Relaxed structures: HoOH

The amount of N in HoOH was varied, by putting it in place of one O atom in cells of 24 and 12 atoms. In each cell the atoms and the lattice relaxed.

HoOH (F-43m), spin-polarized, relaxed in HSE06:
{"group": "F-43m", "cell": {"a": 5.262}, "sites": [["H", "4d", 0.25, 0.25, 0.75], ["Ho", "4a", 0, 0, 0], ["O", "4c", 0.25, 0.25, 0.25]]}

N substituting for O in HoOH (F-43m), 12.5% N, spin-polarized, relaxed in PBEsol:
{"group": "F-43m", "cell": {"a": 10.402}, "sites": [["H", "4a", 0, 0, 0], ["H", "4b", 0, 0, 0.5], ["H", "24g", 0.0013, 0.25, 0.25], ["Ho", "16e", 0.125, 0.125, 0.125], ["Ho", "16e", 0.1263, 0.1263, 0.6263], ["N", "4d", 0.25, 0.25, 0.75], ["O", "4c", 0.25, 0.25, 0.25], ["O", "24f", 0, 0, 0.2492]]}

N substituting for O in HoOH (F-43m), 25% N, spin-polarized, relaxed in PBEsol:
{"group": "P-43m", "cell": {"a": 5.194}, "sites": [["H", "1a", 0, 0, 0], ["H", "3c", 0, 0.5, 0.5], ["Ho", "4e", 0.2516, 0.2516, 0.7484], ["N", "1b", 0.5, 0.5, 0.5], ["O", "3d", 0, 0, 0.5]]}

N substituting for O in HoOH (F-43m), 25% N, spin-polarized, relaxed in r2SCAN:
{"group": "P-43m", "cell": {"a": 5.256}, "sites": [["H", "1a", 0, 0, 0], ["H", "3c", 0, 0.5, 0.5], ["Ho", "4e", 0.2487, 0.2487, 0.7513], ["N", "1b", 0.5, 0.5, 0.5], ["O", "3d", 0, 0, 0.5]]}
